Relaxed structures: Nb2V2CN3

In Nb2V2CN3, every Nb atom was replaced by Ti, Zr or W. Each began in the structure of Nb2V2CN3, and the atoms and the lattice relaxed within its symmetry.

Nb2V2CN3 (Pm), relaxed in PBEsol:
{"group": "Pm", "cell": {"a": 5.192, "b": 3.022, "c": 5.242, "beta": 109.79}, "sites": [["C", "1b", 0.515, 0.5, 0.0075], ["N", "1a", 0.5305, 0, 0.5081], ["N", "1a", 0.9923, 0, 0.9967], ["N", "1b", 0.9901, 0.5, 0.4962], ["Nb", "1a", 0.2583, 0, 0.7514], ["Nb", "1b", 0.2623, 0.5, 0.2545], ["V", "1a", 0.7294, 0, 0.2345], ["V", "1b", 0.722, 0.5, 0.7511]]}

Ti2V2CN3 (Pm), relaxed in PBEsol:
{"group": "Pm", "cell": {"a": 5.095, "b": 2.934, "c": 5.108, "beta": 109.88}, "sites": [["C", "1b", 0.5008, 0.5, 0.001], ["N", "1a", 0.5095, 0, 0.5039], ["N", "1a", 0.9995, 0, 0.0002], ["N", "1b", 0.9931, 0.5, 0.4959], ["Ti", "1a", 0.249, 0, 0.7511], ["Ti", "1b", 0.26, 0.5, 0.2487], ["V", "1a", 0.7446, 0, 0.2308], ["V", "1b", 0.7437, 0.5, 0.7685]]}

Zr2V2CN3 (Pm), relaxed in PBEsol:
{"group": "Pm", "cell": {"a": 5.288, "b": 3.078, "c": 5.4, "beta": 110.49}, "sites": [["C", "1b", 0.5165, 0.5, 0.0053], ["N", "1a", 0.5265, 0, 0.5143], ["N", "1a", 0.985, 0, 0.9967], ["N", "1b", 0.9762, 0.5, 0.4851], ["V", "1a", 0.7492, 0, 0.2226], ["V", "1b", 0.7417, 0.5, 0.7734], ["Zr", "1a", 0.2402, 0, 0.7476], ["Zr", "1b", 0.2646, 0.5, 0.2549]]}

W2V2CN3 (Pm), unstable to distortion according to a learned potential, relaxed in r2SCAN:
{"group": "Pm", "cell": {"a": 5.08, "b": 2.945, "c": 5.434, "beta": 109.76}, "sites": [["C", "1b", 0.995, 0.5, 0.4786], ["N", "1a", 0.0046, 0, 0.0169], ["N", "1a", 0.5075, 0, 0.5402], ["N", "1b", 0.4973, 0.5, 0.9652], ["V", "1a", 0.1934, 0, 0.7244], ["V", "1b", 0.8038, 0.5, 0.766], ["W", "1a", 0.7062, 0, 0.2452], ["W", "1b", 0.2923, 0.5, 0.2634]]}

W2V2CN3 (Pm), unstable to distortion according to a learned potential, relaxed in PBEsol:
{"group": "Pm", "cell": {"a": 5.089, "b": 2.929, "c": 5.305, "beta": 108.75}, "sites": [["C", "1b", 0.9916, 0.5, 0.4805], ["N", "1a", 0.0062, 0, 0.0133], ["N", "1a", 0.5119, 0, 0.5441], ["N", "1b", 0.495, 0.5, 0.9634], ["V", "1a", 0.2023, 0, 0.7205], ["V", "1b", 0.7973, 0.5, 0.7676], ["W", "1a", 0.7105, 0, 0.2464], ["W", "1b", 0.2852, 0.5, 0.2643]]}

W2V2CN3 (Pm), held on the lattice of Nb2V2CN3, relaxed in r2SCAN:
{"group": "Pm", "cell": {"a": 5.217, "b": 3.055, "c": 5.279, "beta": 109.62}, "sites": [["C", "1b", 0.4774, 0.5, 0.9879], ["N", "1a", 0.0099, 0, 0.0089], ["N", "1a", 0.5376, 0, 0.4989], ["N", "1b", 0.9694, 0.5, 0.5092], ["V", "1a", 0.7101, 0, 0.1972], ["V", "1b", 0.7836, 0.5, 0.8134], ["W", "1a", 0.2533, 0, 0.7024], ["W", "1b", 0.2586, 0.5, 0.2821]]}

W2V2CN3 (Pm), held on the lattice of Nb2V2CN3, relaxed in PBEsol:
{"group": "Pm", "cell": {"a": 5.191, "b": 3.024, "c": 5.242, "beta": 109.78}, "sites": [["C", "1b", 0.4785, 0.5, 0.9903], ["N", "1a", 0.0118, 0, 0.0064], ["N", "1a", 0.5409, 0, 0.505], ["N", "1b", 0.9651, 0.5, 0.5037], ["V", "1a", 0.7163, 0, 0.2025], ["V", "1b", 0.7762, 0.5, 0.8042], ["W", "1a", 0.2509, 0, 0.7071], ["W", "1b", 0.2603, 0.5, 0.2809]]}
